Relaxed structures: TiSi2

The amount of W in TiSi2 was varied, by putting it in place of one Ti atom in cells of 30 and 12 atoms. In each cell the atoms and the lattice relaxed.

W substituting for Ti in TiSi2 (Cmcm), 10% W, relaxed in PBEsol (VASP):
30
Lattice="-6.6635 -3.5653 -1.7528 -6.6635 3.5653 1.7528 0 3.5641 -7.0085" pbc="T T T"
Si -5.878 0.889 -7.004
Ti -11.961 2.677 -7.013
Si -7.5 2.67 -7.006
Si -3.296 2.671 -6.996
Ti -8.029 0.891 -5.257
Si -3.335 0.891 -5.257
Si -9.996 2.675 -5.254
Ti -5.292 2.668 -5.267
Si -0.792 2.667 -5.261
Ti -8.033 4.453 -5.262
Si -3.344 4.461 -5.258
Si -7.5 -0.889 -3.508
Si -10.008 0.886 -3.502
Si -5.878 0.892 -3.509
Ti -1.37 0.893 -3.498
Ti -11.956 2.679 -3.494
Si -7.456 2.679 -3.499
Si -3.333 2.671 -3.506
Si -5.85 4.456 -3.504
Si -10.002 -0.892 -1.752
W -5.234 -0.892 -1.752
Si -12.544 0.892 -1.757
Ti -8.035 0.884 -1.753
Si -3.318 0.905 -1.752
Si -9.96 2.676 -1.765
Ti -5.298 2.669 -1.747
Si -9.982 0.878 0
Si -5.881 0.89 0.005
Ti -1.372 0.899 0.001
Si -7.472 2.674 0

W substituting for Ti in TiSi2 (Cmcm), 25% W, relaxed in PBEsol (VASP):
12
Lattice="-0.0025 -3.5672 3.4994 0.0025 -3.5672 -3.4994 6.6564 0 -1.7545" pbc="T T T"
Si 5.833 -4.459 -3.518
Si 3.338 -2.688 -3.505
Si 3.354 -4.459 -1.763
Si 0.778 -2.669 -1.752
Ti 5.287 -6.227 -1.75
Ti 5.287 -2.691 -1.75
Si 3.348 -0.892 -1.741
W 1.427 -4.459 -0.01
Si 5.807 -4.459 0.018
Si 3.335 -2.662 -0.005
Ti 1.372 -0.892 0.002
Si 0.775 -2.681 1.747
